Relaxed structures from a DFT study of Mn on Zr's site in ZrO2 (P42/nmc)

They can include metastable forms and reference structures, such as a clean host or a free molecule. Learned potentials proposed many of the starting structures, and made any amorphous part.

A periodic cell (MnO96Zr47, charge -1, atomic moments summing to 3.8 μB), relaxed in r2SCAN:
144
Lattice="0 -7.2017 10.4544 7.2017 -10.8025 0 7.2017 10.8025 0" pbc="T T T"
O 4.508 0.894 0.218
O 4.512 -6.306 0.283
O 8.113 -6.304 0.266
O 4.51 -2.699 0.261
O 8.116 -2.703 0.291
O 11.724 -2.7 0.276
O 0.9 0.897 0.32
O 8.124 0.895 0.269
O 11.714 0.899 0.277
O 4.519 4.489 0.261
O 8.112 4.495 0.277
O 8.099 8.099 0.266
Zr 8.175 -8.098 1.325
Zr 4.526 -4.488 1.304
Zr 8.12 -4.512 1.308
Zr 11.727 -4.525 1.298
Zr 0.97 -0.908 1.321
Zr 4.506 -0.875 1.307
Zr 8.126 -0.9 1.307
Zr 11.755 -0.892 1.321
Zr 4.506 2.665 1.306
Zr 8.127 2.693 1.304
Zr 11.759 2.687 1.328
Zr 8.12 6.305 1.306
O 9.947 -7.829 2.25
O 2.741 -1.18 2.246
O 6.375 -8.184 2.349
O 2.721 -4.533 2.329
O 6.324 -4.497 2.334
O 9.924 -4.478 2.327
O 6.309 -0.909 2.337
O 9.929 -0.88 2.326
O 13.576 -0.823 2.345
O 6.308 2.698 2.333
O 9.927 2.677 2.326
O 6.322 6.291 2.328
O 4.451 0.893 2.809
O 4.539 -6.34 2.879
O 8.085 -6.258 2.892
O 0.883 -2.756 2.891
O 4.547 -2.77 2.903
O 8.122 -2.682 2.895
O 11.738 -2.664 2.883
O 8.096 0.896 2.883
O 11.741 0.899 2.903
O 8.121 4.473 2.89
O 4.548 4.567 2.908
O 8.351 -9.902 3.022
Zr 6.231 0.896 3.836
Zr 6.44 -9.905 3.916
Zr 2.732 -6.304 3.913
Zr 6.32 -6.278 3.935
Zr 9.918 -6.324 3.892
Zr 2.714 -2.683 3.89
Zr 6.323 -2.68 3.917
Zr 9.93 -2.703 3.917
Zr 13.52 -2.729 3.937
Zr 9.936 0.898 3.9
Zr 6.323 4.476 3.915
Mn 2.737 0.896 4.207
O 6.28 -11.734 4.945
O 6.279 -8.075 4.946
O 9.802 -8.119 4.906
O 2.684 -4.52 4.943
O 9.882 -4.486 4.948
O 2.579 -0.889 4.897
O 6.239 -0.867 4.949
O 9.907 -0.904 4.945
O 6.233 2.66 4.946
O 9.913 2.699 4.939
O 6.283 -4.478 4.96
O 13.481 -4.53 4.96
O 4.496 -9.907 5.506
O 4.49 -6.291 5.49
O 8.081 -6.277 5.507
O 11.646 -6.319 5.509
O 0.876 -2.731 5.507
O 4.449 -2.684 5.497
O 8.077 -2.676 5.502
O 11.692 -2.714 5.506
O 4.338 0.893 5.451
O 8.119 0.899 5.504
O 8.075 4.472 5.503
O 7.909 -9.903 5.604
Zr 8.094 -11.724 6.529
Zr 4.517 -8.108 6.507
Zr 8.097 -8.086 6.528
Zr 11.703 -8.104 6.527
Zr 0.898 -4.523 6.53
Zr 4.497 -4.495 6.518
Zr 8.11 -4.479 6.53
Zr 11.697 -4.511 6.533
Zr 4.506 -0.906 6.533
Zr 8.12 -0.879 6.532
Zr 11.719 -0.896 6.52
Zr 8.111 2.673 6.532
O 9.9 -11.708 7.547
O 2.71 -8.1 7.547
O 6.295 -11.72 7.577
O 6.298 -8.086 7.573
O 9.903 -8.106 7.552
O 2.702 -4.505 7.553
O 6.302 -4.49 7.559
O 9.904 -4.507 7.567
O 13.501 -4.512 7.565
O 6.305 -0.904 7.551
O 9.913 -0.895 7.562
O 6.302 2.688 7.553
O 8.104 -13.512 8.116
O 4.516 -9.898 8.109
O 0.901 -6.308 8.131
O 4.511 -6.287 8.083
O 8.109 -6.298 8.113
O 11.707 -6.315 8.118
O 4.505 -2.697 8.105
O 8.114 -2.702 8.121
O 11.703 -2.719 8.12
O 4.513 0.891 8.092
O 8.112 0.899 8.114
O 8.112 -9.905 8.156
Zr 2.724 -9.906 9.142
Zr 9.918 -9.903 9.146
Zr 2.72 -6.307 9.117
Zr 6.306 -6.311 9.133
Zr 9.904 -6.303 9.15
Zr 2.704 -2.707 9.145
Zr 6.308 -2.713 9.146
Zr 6.301 -13.505 9.152
Zr 6.313 -9.902 9.155
Zr 13.505 -6.3 9.16
Zr 9.912 -2.706 9.156
Zr 6.311 0.9 9.152
O 2.696 -8.093 10.15
O 6.292 -15.304 10.181
O 6.31 -11.704 10.183
O 9.92 -11.708 10.165
O 6.324 -8.099 10.18
O 9.917 -8.103 10.172
O 13.496 -8.105 10.174
O 2.699 -4.52 10.153
O 6.324 -4.513 10.171
O 9.91 -4.506 10.179
O 6.31 -0.907 10.169
O 9.907 -0.899 10.172

A periodic cell (MnO96Zr47, charge -3, atomic moments summing to 4.1 μB), relaxed in r2SCAN:
144
Lattice="0 -7.2017 10.4544 7.2017 -10.8025 0 7.2017 10.8025 0" pbc="T T T"
O 0.894 0.901 0.225
O 4.512 0.9 0.222
O 4.51 -6.277 0.276
O 8.108 -6.3 0.287
O 4.524 -2.684 0.269
O 8.11 -2.697 0.281
O 11.696 -2.697 0.281
O 8.132 0.911 0.28
O 11.675 0.911 0.283
O 4.502 4.5 0.287
O 8.099 4.527 0.276
O 8.084 8.123 0.269
Zr 8.118 -8.13 1.31
Zr 4.501 -4.476 1.308
Zr 8.115 -4.506 1.324
Zr 11.695 -4.507 1.323
Zr 0.906 -0.862 1.311
Zr 4.497 -0.865 1.308
Zr 8.119 -0.888 1.318
Zr 11.69 -0.888 1.319
Zr 4.498 2.67 1.308
Zr 8.114 2.721 1.303
Zr 11.696 2.722 1.305
Zr 8.105 6.329 1.306
O 6.304 -8.065 2.312
O 9.908 -7.96 2.302
O 2.701 -4.504 2.313
O 6.303 -4.491 2.322
O 2.702 -1.026 2.293
O 6.304 -0.925 2.313
O 13.502 -0.919 2.317
O 6.309 2.738 2.314
O 9.905 2.724 2.326
O 6.306 6.314 2.321
O 9.906 -4.483 2.351
O 9.903 -0.907 2.352
O 8.088 -9.895 2.802
O 4.525 0.907 2.799
O 4.495 -6.276 2.881
O 8.095 -6.266 2.913
O 0.891 -2.713 2.906
O 4.511 -2.721 2.907
O 8.113 -2.714 2.892
O 11.697 -2.709 2.892
O 8.114 0.906 2.878
O 11.693 0.904 2.879
O 4.516 4.535 2.914
O 8.111 4.526 2.882
Zr 6.343 -9.896 3.88
Zr 9.907 -6.397 3.942
Zr 6.292 -6.296 3.915
Zr 2.703 -6.243 3.932
Zr 6.313 -2.696 3.917
Zr 13.495 -2.695 3.92
Zr 2.7 -2.589 3.937
Mn 2.709 0.904 3.872
Zr 6.267 0.904 3.881
Zr 9.904 0.902 3.946
Zr 6.318 4.508 3.917
Zr 9.904 -2.749 3.95
O 6.156 -11.716 4.903
O 6.133 -8.077 4.892
O 2.698 -4.419 4.937
O 6.468 -0.914 4.896
O 9.899 -0.927 4.933
O 6.442 2.726 4.902
O 9.902 2.741 4.917
O 9.909 -8.137 5.04
O 9.904 -4.572 4.959
O 6.301 -4.496 4.951
O 13.506 -4.494 4.951
O 2.699 -0.854 5.039
O 4.405 -9.899 5.529
O 7.805 -9.889 5.5
O 8.062 -6.35 5.508
O 11.743 -6.344 5.512
O 4.447 -6.244 5.5
O 8.156 -2.745 5.517
O 11.654 -2.739 5.516
O 0.861 -2.642 5.508
O 4.543 -2.641 5.507
O 4.795 0.894 5.499
O 8.193 0.91 5.527
O 8.149 4.555 5.5
Zr 8.171 -11.615 6.532
Zr 8.194 -8.174 6.545
Zr 11.636 -8.18 6.526
Zr 4.523 -8.078 6.497
Zr 8.11 -4.553 6.529
Zr 11.697 -4.549 6.534
Zr 0.903 -4.442 6.523
Zr 4.504 -4.444 6.521
Zr 8.089 -0.91 6.506
Zr 11.715 -0.909 6.511
Zr 4.422 -0.824 6.547
Zr 8.091 2.726 6.5
O 6.315 -11.688 7.549
O 2.7 -8.088 7.545
O 6.319 -8.091 7.54
O 6.304 -4.488 7.549
O 13.505 -4.484 7.546
O 6.288 -0.893 7.544
O 6.29 2.708 7.548
O 2.704 -4.502 7.553
O 9.901 -4.475 7.566
O 9.905 -0.89 7.555
O 9.895 -11.811 7.687
O 9.919 -7.972 7.684
O 8.099 -13.559 8.14
O 4.508 -9.886 8.119
O 8.131 -9.885 8.121
O 0.894 -6.292 8.09
O 4.511 -6.296 8.088
O 8.105 -6.235 8.132
O 11.71 -6.215 8.139
O 4.503 -2.745 8.137
O 8.098 -2.68 8.122
O 11.708 -2.683 8.123
O 4.477 0.902 8.118
O 8.097 0.91 8.118
Zr 6.304 -13.494 9.139
Zr 2.702 -9.885 9.121
Zr 6.295 -9.892 9.137
Zr 2.704 -6.303 9.1
Zr 6.303 -6.296 9.118
Zr 13.508 -6.293 9.122
Zr 6.3 -2.69 9.138
Zr 9.901 -2.673 9.129
Zr 6.312 0.915 9.137
Zr 9.906 -9.903 9.195
Zr 9.908 -6.291 9.17
Zr 2.698 -2.7 9.17
O 6.29 -15.301 10.162
O 6.316 -11.691 10.162
O 9.905 -11.702 10.228
O 2.705 -8.087 10.156
O 6.33 -8.088 10.157
O 9.903 -8.102 10.224
O 13.473 -8.087 10.161
O 2.701 -4.532 10.173
O 6.321 -4.499 10.161
O 9.905 -4.458 10.179
O 6.293 -0.886 10.161
O 9.905 -0.872 10.165

A periodic cell (MnO96Zr47, charge -2, atomic moments summing to 4.8 μB), relaxed in r2SCAN:
144
Lattice="0 -7.2017 10.4544 7.2017 -10.8025 0 7.2017 10.8025 0" pbc="T T T"
O 0.895 0.899 0.228
O 4.507 0.897 0.227
O 4.498 -6.294 0.277
O 8.091 -6.31 0.279
O 4.51 -2.693 0.273
O 8.111 -2.705 0.287
O 11.692 -2.706 0.287
O 8.116 0.901 0.278
O 11.689 0.901 0.278
O 4.511 4.492 0.28
O 8.105 4.509 0.276
O 8.094 8.111 0.274
Zr 8.115 -8.133 1.317
Zr 4.497 -4.486 1.308
Zr 8.111 -4.518 1.317
Zr 11.696 -4.517 1.319
Zr 0.912 -0.871 1.316
Zr 4.49 -0.874 1.316
Zr 8.106 -0.898 1.315
Zr 11.699 -0.897 1.315
Zr 4.49 2.668 1.316
Zr 8.104 2.706 1.307
Zr 11.703 2.705 1.307
Zr 8.107 6.317 1.308
O 6.304 -8.068 2.325
O 9.903 -7.955 2.299
O 2.701 -4.53 2.317
O 6.301 -4.501 2.326
O 9.903 -4.472 2.335
O 2.701 -1.046 2.295
O 6.299 -0.934 2.327
O 9.903 -0.889 2.339
O 13.505 -0.933 2.326
O 6.301 2.734 2.325
O 9.903 2.69 2.324
O 6.303 6.302 2.326
O 8.089 -9.902 2.811
O 4.515 0.9 2.811
O 4.495 -6.299 2.884
O 8.091 -6.262 2.91
O 0.892 -2.736 2.907
O 4.512 -2.74 2.908
O 8.109 -2.704 2.895
O 11.697 -2.704 2.895
O 8.09 0.898 2.888
O 11.716 0.899 2.889
O 4.511 4.539 2.91
O 8.108 4.502 2.884
Zr 6.359 -9.905 3.895
Zr 9.901 -6.387 3.94
Zr 2.701 -6.264 3.922
Zr 6.293 -6.299 3.913
Zr 6.307 -2.703 3.917
Zr 9.902 -2.739 3.934
Zr 13.498 -2.704 3.916
Zr 2.702 -2.612 3.938
Mn 2.701 0.901 3.907
Zr 6.245 0.9 3.895
Zr 9.902 0.897 3.92
Zr 6.311 4.505 3.913
O 6.228 -11.715 4.926
O 6.23 -8.091 4.925
O 2.7 -4.46 4.946
O 6.371 -0.911 4.927
O 9.904 -0.92 4.935
O 6.377 2.713 4.925
O 9.901 2.72 4.925
O 9.904 -8.11 5.03
O 6.301 -4.502 4.952
O 9.903 -4.543 4.959
O 13.505 -4.501 4.952
O 2.7 -0.892 5.028
O 4.44 -9.903 5.519
O 7.927 -9.902 5.537
O 4.474 -6.279 5.496
O 8.063 -6.319 5.509
O 11.744 -6.319 5.508
O 0.86 -2.681 5.506
O 4.541 -2.682 5.508
O 8.13 -2.722 5.513
O 11.676 -2.722 5.512
O 4.677 0.901 5.537
O 8.165 0.898 5.52
O 8.129 4.524 5.496
Zr 8.124 -11.681 6.525
Zr 4.507 -8.099 6.509
Zr 8.128 -8.123 6.524
Zr 11.678 -8.123 6.523
Zr 0.899 -4.484 6.522
Zr 4.502 -4.485 6.523
Zr 8.106 -4.518 6.531
Zr 11.7 -4.518 6.531
Zr 4.477 -0.878 6.526
Zr 8.099 -0.901 6.52
Zr 11.706 -0.901 6.519
Zr 8.097 2.704 6.508
O 2.701 -8.097 7.549
O 6.3 -11.71 7.555
O 9.901 -11.697 7.608
O 6.301 -8.095 7.553
O 9.903 -8.106 7.607
O 2.7 -4.504 7.555
O 6.301 -4.499 7.557
O 9.903 -4.499 7.565
O 13.503 -4.5 7.557
O 6.302 -0.907 7.556
O 9.902 -0.904 7.559
O 6.303 2.708 7.553
O 8.107 -13.516 8.123
O 4.504 -9.9 8.119
O 8.112 -9.903 8.13
O 0.896 -6.295 8.093
O 4.505 -6.296 8.093
O 8.11 -6.289 8.12
O 11.695 -6.292 8.12
O 4.495 -2.714 8.124
O 8.102 -2.707 8.123
O 11.703 -2.708 8.122
O 4.49 0.901 8.131
O 8.099 0.901 8.119
Zr 6.302 -13.503 9.147
Zr 2.701 -9.894 9.141
Zr 6.301 -9.901 9.144
Zr 2.7 -6.306 9.113
Zr 6.3 -6.305 9.131
Zr 13.505 -6.305 9.131
Zr 6.3 -2.7 9.147
Zr 9.903 -2.692 9.144
Zr 6.302 0.902 9.144
Zr 9.902 -9.908 9.177
Zr 9.902 -6.302 9.16
Zr 2.7 -2.709 9.16
O 6.282 -15.311 10.166
O 6.304 -11.701 10.167
O 9.902 -11.719 10.197
O 2.702 -8.09 10.159
O 6.324 -8.098 10.166
O 9.902 -8.101 10.196
O 13.481 -8.098 10.167
O 2.701 -4.52 10.165
O 6.321 -4.508 10.166
O 9.903 -4.493 10.172
O 6.3 -0.897 10.168
O 9.902 -0.888 10.167

A periodic cell (MnO96Zr47, atomic moments summing to 2.9 μB), relaxed in r2SCAN:
144
Lattice="0 -7.2017 10.4544 7.2017 -10.8025 0 7.2017 10.8025 0" pbc="T T T"
O 8.103 -6.29 0.236
O 4.499 -2.714 0.239
O 4.505 4.512 0.237
O 8.101 8.091 0.24
O 4.504 -6.314 0.273
O 8.088 -2.692 0.269
O 11.72 -2.689 0.269
O 0.913 0.901 0.306
O 4.492 0.899 0.306
O 8.092 0.896 0.262
O 11.711 0.901 0.262
O 8.092 4.487 0.272
Zr 8.158 -8.081 1.289
Zr 4.512 -4.501 1.289
Zr 8.091 -4.504 1.286
Zr 11.714 -4.503 1.285
Zr 0.955 -0.92 1.286
Zr 4.444 -0.923 1.289
Zr 8.068 -0.888 1.31
Zr 11.734 -0.887 1.31
Zr 4.445 2.721 1.284
Zr 8.07 2.683 1.312
Zr 11.734 2.685 1.314
Zr 8.092 6.303 1.289
O 9.903 -7.742 2.209
O 2.699 -1.261 2.208
O 6.376 -8.196 2.335
O 2.702 -4.566 2.321
O 6.303 -4.502 2.323
O 9.901 -4.438 2.316
O 9.902 -0.852 2.308
O 6.227 -0.807 2.334
O 13.578 -0.804 2.333
O 6.225 2.605 2.333
O 9.902 2.655 2.314
O 6.3 6.301 2.324
O 4.53 -6.375 2.878
O 8.063 -6.226 2.878
O 0.861 -2.784 2.877
O 4.541 -2.778 2.875
O 8.075 -2.627 2.877
O 11.729 -2.624 2.877
O 8.056 0.9 2.893
O 11.748 0.901 2.893
O 8.073 4.424 2.879
O 4.539 4.581 2.88
O 8.41 -9.899 3.007
O 4.191 0.895 3.008
Zr 6.439 -9.904 3.86
Zr 2.701 -6.334 3.889
Zr 6.314 -6.304 3.931
Zr 9.902 -6.278 3.862
Zr 2.701 -2.727 3.858
Zr 6.29 -2.698 3.927
Zr 9.902 -2.671 3.887
Zr 13.514 -2.702 3.926
Zr 6.164 0.899 3.858
Zr 9.902 0.899 3.871
Zr 6.289 4.498 3.929
Mn 2.7 0.899 4.285
O 9.909 -8.098 4.83
O 2.688 -0.906 4.828
O 6.415 -11.676 4.945
O 6.408 -8.131 4.949
O 2.703 -4.568 4.931
O 6.302 -4.501 4.947
O 13.504 -4.503 4.948
O 9.901 -4.434 4.936
O 6.193 -0.872 4.947
O 9.9 -0.888 4.943
O 6.187 2.67 4.947
O 9.909 2.684 4.94
O 4.538 -9.906 5.479
O 8.315 -9.899 5.519
O 4.547 -6.337 5.49
O 8.145 -6.271 5.492
O 11.659 -6.271 5.494
O 0.943 -2.734 5.484
O 4.458 -2.73 5.482
O 8.057 -2.665 5.487
O 11.749 -2.666 5.487
O 4.283 0.896 5.519
O 8.067 0.902 5.48
O 8.058 4.462 5.489
Zr 8.103 -11.746 6.512
Zr 4.504 -8.133 6.52
Zr 8.102 -8.06 6.522
Zr 11.702 -8.063 6.518
Zr 0.901 -4.533 6.516
Zr 4.499 -4.531 6.517
Zr 8.108 -4.467 6.521
Zr 11.696 -4.469 6.521
Zr 4.505 -0.944 6.519
Zr 8.105 -0.871 6.523
Zr 11.704 -0.873 6.526
Zr 8.099 2.671 6.526
O 9.902 -11.738 7.529
O 2.702 -8.105 7.538
O 9.903 -8.079 7.534
O 2.7 -4.513 7.538
O 6.3 -0.906 7.55
O 6.305 -11.708 7.551
O 6.307 -8.101 7.554
O 6.305 -4.496 7.551
O 9.903 -4.501 7.558
O 13.5 -4.498 7.553
O 9.903 -0.877 7.551
O 6.296 2.699 7.553
O 8.098 -13.507 8.086
O 4.508 -9.9 8.094
O 8.104 -9.903 8.102
O 0.896 -6.299 8.115
O 4.505 -6.298 8.115
O 8.099 -6.308 8.104
O 11.705 -6.305 8.104
O 4.506 -2.701 8.086
O 8.113 -2.702 8.106
O 11.693 -2.701 8.107
O 4.501 0.894 8.101
O 8.097 0.903 8.093
Zr 6.3 -13.511 9.131
Zr 2.702 -9.919 9.131
Zr 6.314 -9.901 9.138
Zr 9.904 -9.888 9.127
Zr 2.701 -6.299 9.12
Zr 6.306 -6.303 9.147
Zr 9.902 -6.304 9.137
Zr 13.497 -6.299 9.146
Zr 2.701 -2.686 9.116
Zr 6.305 -2.71 9.133
Zr 6.291 0.904 9.141
Zr 9.902 -2.722 9.156
O 9.907 -11.692 10.147
O 2.701 -8.097 10.134
O 2.704 -4.504 10.133
O 6.297 -15.302 10.171
O 6.299 -11.707 10.165
O 6.305 -8.105 10.17
O 9.905 -8.101 10.16
O 13.502 -8.1 10.17
O 6.305 -4.503 10.169
O 9.899 -4.513 10.176
O 6.304 -0.903 10.165
O 9.896 -0.91 10.163

A periodic cell (MnO96Zr47, charge +2, atomic moments summing to 1 μB), relaxed in r2SCAN:
144
Lattice="0 -7.2017 10.4544 7.2017 -10.8025 0 7.2017 10.8025 0" pbc="T T T"
O 8.11 -6.26 0.217
O 4.499 -2.746 0.229
O 4.498 4.546 0.215
O 8.106 8.06 0.227
O 4.523 -6.34 0.283
O 8.07 -2.674 0.296
O 11.734 -2.672 0.295
O 8.077 0.897 0.273
O 11.73 0.897 0.272
O 8.082 4.464 0.282
O 0.971 0.903 0.373
O 4.44 0.901 0.371
Zr 4.472 2.787 1.243
Zr 8.138 -8.018 1.252
Zr 4.519 -4.534 1.298
Zr 8.086 -4.481 1.286
Zr 11.722 -4.477 1.288
Zr 0.934 -0.976 1.258
Zr 4.468 -0.976 1.26
Zr 8.059 -0.877 1.34
Zr 11.744 -0.876 1.34
Zr 8.066 2.665 1.34
Zr 11.739 2.665 1.343
Zr 8.088 6.268 1.299
O 9.908 -7.825 2.244
O 6.307 -4.506 2.344
O 9.901 -4.51 2.344
O 2.7 -1.186 2.254
O 9.903 -0.897 2.325
O 9.902 2.698 2.337
O 6.299 6.301 2.341
O 6.403 -8.277 2.386
O 2.705 -4.502 2.358
O 6.203 -0.733 2.396
O 13.604 -0.735 2.397
O 6.203 2.532 2.389
O 4.535 -6.365 2.885
O 8.054 -6.266 2.857
O 0.849 -2.755 2.854
O 4.555 -2.753 2.853
O 8.071 -2.637 2.887
O 11.732 -2.641 2.885
O 8.118 0.9 2.893
O 11.687 0.9 2.893
O 8.073 4.445 2.883
O 4.554 4.545 2.856
O 8.476 -9.903 3.058
O 4.13 0.883 3.058
Zr 9.907 -6.257 3.826
Zr 2.701 -2.758 3.826
Zr 2.703 -6.332 3.942
Zr 6.304 -6.288 3.923
Zr 6.302 -2.72 3.921
Zr 9.901 -2.679 3.935
Zr 13.5 -2.718 3.919
Mn 2.703 0.898 3.939
Zr 9.902 0.9 3.893
Zr 6.306 4.511 3.922
Zr 6.263 -9.901 4.027
Zr 6.342 0.897 4.028
O 9.909 -8.462 4.806
O 2.698 -0.54 4.815
O 2.696 -4.517 4.919
O 9.909 -4.493 4.919
O 6.258 -11.776 4.995
O 6.252 -8.029 4.995
O 6.303 -4.504 4.981
O 13.506 -4.504 4.978
O 6.353 -0.977 4.995
O 9.902 -0.874 4.971
O 9.906 2.666 4.973
O 6.346 2.77 4.996
O 4.579 -9.905 5.482
O 8.248 -6.385 5.467
O 11.558 -6.386 5.468
O 4.442 -6.277 5.519
O 8.163 -2.733 5.508
O 11.652 -2.73 5.507
O 1.048 -2.621 5.455
O 4.355 -2.622 5.453
O 8.027 0.899 5.482
O 8.156 4.522 5.518
O 7.811 -9.899 5.6
O 4.793 0.897 5.6
Zr 4.487 -8.086 6.537
Zr 0.919 -4.459 6.522
Zr 4.481 -4.462 6.528
Zr 8.122 -4.54 6.529
Zr 11.683 -4.542 6.524
Zr 8.12 -0.925 6.528
Zr 11.691 -0.926 6.53
Zr 8.118 2.719 6.54
Zr 8.019 -11.682 6.585
Zr 8.022 -8.125 6.599
Zr 11.785 -8.128 6.594
Zr 4.584 -0.882 6.59
O 9.901 -11.693 7.479
O 9.905 -8.141 7.484
O 2.697 -4.449 7.545
O 6.26 -11.716 7.618
O 2.703 -8.081 7.567
O 6.265 -8.091 7.629
O 9.905 -4.567 7.568
O 6.306 -4.504 7.558
O 13.499 -4.506 7.559
O 6.345 -0.922 7.62
O 9.904 -0.908 7.578
O 6.34 2.706 7.627
O 8.076 -13.486 8.078
O 4.491 -9.903 8.085
O 0.908 -6.276 8.147
O 4.491 -6.263 8.148
O 8.083 -6.329 8.114
O 11.724 -6.331 8.113
O 4.523 -2.685 8.077
O 8.126 -2.741 8.109
O 11.683 -2.735 8.109
O 8.116 0.896 8.084
O 8.086 -9.907 8.151
O 4.521 0.887 8.15
Zr 6.278 -13.516 9.143
Zr 2.703 -9.946 9.12
Zr 9.906 -9.872 9.143
Zr 9.903 -6.3 9.142
Zr 2.698 -2.667 9.091
Zr 6.323 -2.709 9.142
Zr 6.272 -9.907 9.171
Zr 2.699 -6.307 9.174
Zr 6.291 -6.301 9.171
Zr 13.511 -6.298 9.169
Zr 9.903 -2.733 9.168
Zr 6.338 0.899 9.171
O 9.902 -11.669 10.149
O 2.705 -4.464 10.131
O 6.337 -15.303 10.204
O 6.291 -11.713 10.202
O 2.703 -8.132 10.151
O 6.261 -8.105 10.223
O 9.904 -8.091 10.164
O 13.551 -8.102 10.222
O 6.267 -4.5 10.202
O 9.904 -4.53 10.196
O 6.314 -0.908 10.203
O 9.903 -0.94 10.194

A periodic cell (MnO40Zr19, charge +3), relaxed in r2SCAN:
60
Lattice="3.6008 7.2017 -5.2272 3.6008 7.2017 5.2272 7.2017 -3.6008 -5.2272" pbc="T T T"
O 9.947 2.77 -8.12
O 8.007 4.41 -7.652
Zr 6.193 4.471 -6.68
Zr 9.814 4.558 -6.457
O 6.206 6.192 -5.583
O 9.878 2.661 -5.495
O 6.301 2.829 -5.472
O 9.761 6.45 -5.479
O 13.467 10.049 -5.463
O 8.179 4.523 -5.059
O 11.857 8.08 -5.052
O 8.004 0.961 -5.035
O 11.261 4.629 -4.798
O 7.872 8.129 -4.772
Zr 8.048 -0.84 -4.041
Zr 8.133 2.764 -4.006
Zr 4.501 6.189 -4
Zr 8.098 6.269 -3.973
Zr 4.629 2.656 -3.854
Zr 11.682 9.943 -3.914
Zr 11.619 6.381 -3.831
O 2.717 2.679 -3.027
O 6.28 6.242 -2.966
O 6.352 9.392 -3.032
O 6.429 2.557 -2.872
O 9.802 9.729 -2.87
O 6.349 -1.097 -2.841
O 9.889 2.701 -2.82
O 9.833 6.467 -2.811
O 4.567 4.456 -2.467
O 8.103 4.546 -2.46
O 7.97 11.549 -2.515
O 8.246 0.642 -2.433
O 11.745 8.164 -2.412
O 4.523 0.861 -2.225
O 4.672 7.961 -2.003
O 7.895 7.877 -1.916
Mn 6.294 8.292 -1.669
Zr 6.428 0.932 -1.369
Zr 2.761 4.577 -1.443
Zr 9.84 4.574 -1.377
Zr 6.324 4.796 -1.317
Zr 6.299 11.928 -1.308
Zr 2.692 0.916 -1.221
Zr 9.969 8.149 -1.205
O 6.3 9.424 -0.494
O 6.233 6.692 -0.406
O 6.299 2.683 -0.256
O 2.73 2.844 -0.308
O 10.048 6.24 -0.241
O 4.661 4.664 0.111
O 7.849 11.594 0.149
O 7.956 4.616 0.187
O 1.087 0.879 0.438
O 8.508 8.077 0.456
Zr 4.587 2.847 1.087
Zr 4.469 6.44 1.222
Zr 8.11 6.318 1.364
O 6.246 6.284 2.258
O 4.485 8.178 2.961

A periodic cell (MnO40Zr19, charge +2, atomic moments summing to 1 μB), relaxed in r2SCAN:
60
Lattice="3.6008 7.2017 -5.2272 3.6008 7.2017 5.2272 7.2017 -3.6008 -5.2272" pbc="T T T"
O 10 2.894 -8.145
O 8.091 4.512 -7.617
Zr 10.143 4.47 -6.611
Zr 6.332 4.463 -6.528
O 6.315 6.324 -5.581
O 6.027 2.598 -5.493
O 9.989 2.712 -5.486
O 13.391 9.997 -5.519
O 9.908 6.211 -5.426
O 8.099 0.914 -5.051
O 7.984 4.37 -5.02
O 4.385 4.562 -5.03
O 11.719 8.105 -4.969
O 8.18 8.083 -4.79
Zr 8.105 6.162 -4.027
Zr 4.583 6.356 -3.952
Zr 8.156 9.981 -4.001
Zr 11.744 9.955 -3.974
Zr 8.22 -0.873 -3.851
Zr 8.144 2.671 -3.86
Zr 4.501 2.827 -3.909
Zr 11.669 6.343 -3.911
O 6.348 5.977 -3.047
O 6.383 10.298 -3.021
O 2.69 2.621 -2.925
O 9.94 2.573 -2.899
O 6.31 2.825 -2.891
O 6.417 -1.029 -2.809
O 9.823 6.57 -2.813
O 9.885 9.74 -2.849
O 8.037 0.945 -2.365
O 4.458 4.474 -2.426
O 8.241 4.474 -2.414
O 11.863 8.167 -2.406
O 8.227 11.773 -2.411
O 4.596 0.851 -2.283
O 4.826 8.153 -2.287
O 7.454 8.173 -2.075
Zr 2.674 0.919 -1.42
Zr 6.348 4.502 -1.429
Zr 10.142 8.135 -1.35
Zr 6.346 11.769 -1.401
Zr 2.794 4.508 -1.278
Zr 6.332 0.868 -1.186
Zr 9.88 4.622 -1.206
Mn 6.372 8.128 -0.859
O 6.108 6.424 -0.488
O 6.214 9.868 -0.38
O 2.79 2.694 -0.314
O 6.347 2.707 -0.27
O 9.723 6.456 -0.174
O 4.608 4.526 0.166
O 7.979 4.594 0.224
O 4.595 8.141 0.25
O 0.878 0.979 0.253
O 7.582 8.092 0.473
Zr 4.513 6.282 1.271
Zr 8.195 6.256 1.452
O 6.303 6.43 2.262
O 4.389 8.19 2.859

A periodic cell (MnO40Zr19, charge +2, net moment 1 μB), relaxed in HSE06:
60
Lattice="3.6008 7.2017 -5.2272 3.6008 7.2017 5.2272 7.2017 -3.6008 -5.2272" pbc="T T T"
O 10.016 2.86 -8.063
O 10.04 6.056 -8.015
O 8.058 4.418 -7.628
Zr 6.312 4.448 -6.597
Zr 9.875 4.494 -6.412
O 6.285 6.219 -5.591
O 9.88 2.623 -5.438
O 6.333 2.785 -5.44
O 9.809 6.382 -5.425
O 13.42 9.953 -5.441
O 8.004 0.914 -5.021
O 8.207 4.494 -5.021
O 11.861 7.996 -5.005
O 7.954 8.152 -4.831
Zr 8.167 -0.872 -3.982
Zr 4.491 6.153 -4.021
Zr 8.044 6.28 -3.982
Zr 8.12 10.059 -4.021
Zr 4.529 2.643 -3.865
Zr 8.106 2.704 -3.921
Zr 11.706 9.905 -3.922
Zr 11.553 6.319 -3.823
O 2.658 2.548 -3.014
O 6.264 5.947 -3.032
O 6.346 10.264 -3.033
O 9.895 2.602 -2.821
O 6.315 2.805 -2.823
O 9.772 6.553 -2.788
O 9.797 9.75 -2.837
O 8.024 0.932 -2.403
O 4.425 4.406 -2.418
O 8.188 4.476 -2.404
O 11.755 8.192 -2.401
O 8.185 11.804 -2.418
O 4.592 0.878 -2.254
O 4.911 8.141 -2.166
O 7.703 8.069 -2.165
Zr 6.315 4.472 -1.432
Zr 2.698 4.561 -1.369
Zr 6.296 11.737 -1.431
Zr 2.705 0.904 -1.31
Mn 6.307 8.105 -1.305
Zr 6.361 0.91 -1.244
Zr 9.85 4.497 -1.244
Zr 9.937 8.115 -1.185
O 6.271 6.703 -0.453
O 6.346 9.509 -0.454
O 2.727 2.79 -0.364
O 6.393 2.657 -0.215
O 10.003 6.226 -0.198
O 4.752 4.637 0.172
O 7.952 4.613 0.222
O 7.86 11.574 0.172
O 1.056 0.857 0.396
O 4.155 8.147 0.411
O 8.457 8.064 0.412
Zr 8.26 6.291 1.405
Zr 4.479 6.366 1.364
O 6.351 6.459 2.213
O 4.418 8.127 2.973
